Relaxed structures: Co

Films of Co with (001) faces were cut to different thicknesses. Each has the bulk's composition, and bare surfaces. The in-plane lattice was held at the bulk's, and all atoms relaxed.

The (001) surface of Co (Fm-3m), 5.2 Å film, spin-polarized, relaxed in PBEsol (Quantum ESPRESSO):
3
Lattice="2.4534 0 0 0 2.4534 0 0 0 16.4642" pbc="T T F"
Co 1.227 1.227 6.541
Co 0 0 8.232
Co 1.227 1.227 9.923

The (001) surface of Co (Fm-3m), 8.7 Å film, spin-polarized, relaxed in PBEsol (Quantum ESPRESSO):
5
Lattice="2.4534 0 0 0 2.4534 0 0 0 19.9284" pbc="T T F"
Co 1.227 1.227 6.545
Co 0 0 8.217
Co 1.227 1.227 9.964
Co 0 0 11.711
Co 1.227 1.227 13.384

The (001) surface of Co (Fm-3m), 12.1 Å film, spin-polarized, relaxed in PBEsol (Quantum ESPRESSO):
7
Lattice="2.4534 0 0 0 2.4534 0 0 0 23.3927" pbc="T T F"
Co 1.227 1.227 6.549
Co 0 0 8.215
Co 1.227 1.227 9.968
Co 0 0 11.696
Co 1.227 1.227 13.425
Co 0 0 15.177
Co 1.227 1.227 16.843

The (001) surface of Co (Fm-3m), 15.6 Å film, spin-polarized, relaxed in PBEsol (Quantum ESPRESSO):
9
Lattice="2.4534 0 0 0 2.4534 0 0 0 26.8569" pbc="T T F"
Co 1.227 1.227 6.54
Co 0 0 8.206
Co 1.227 1.227 9.962
Co 0 0 11.691
Co 1.227 1.227 13.428
Co 0 0 15.165
Co 1.227 1.227 16.895
Co 0 0 18.651
Co 1.227 1.227 20.317
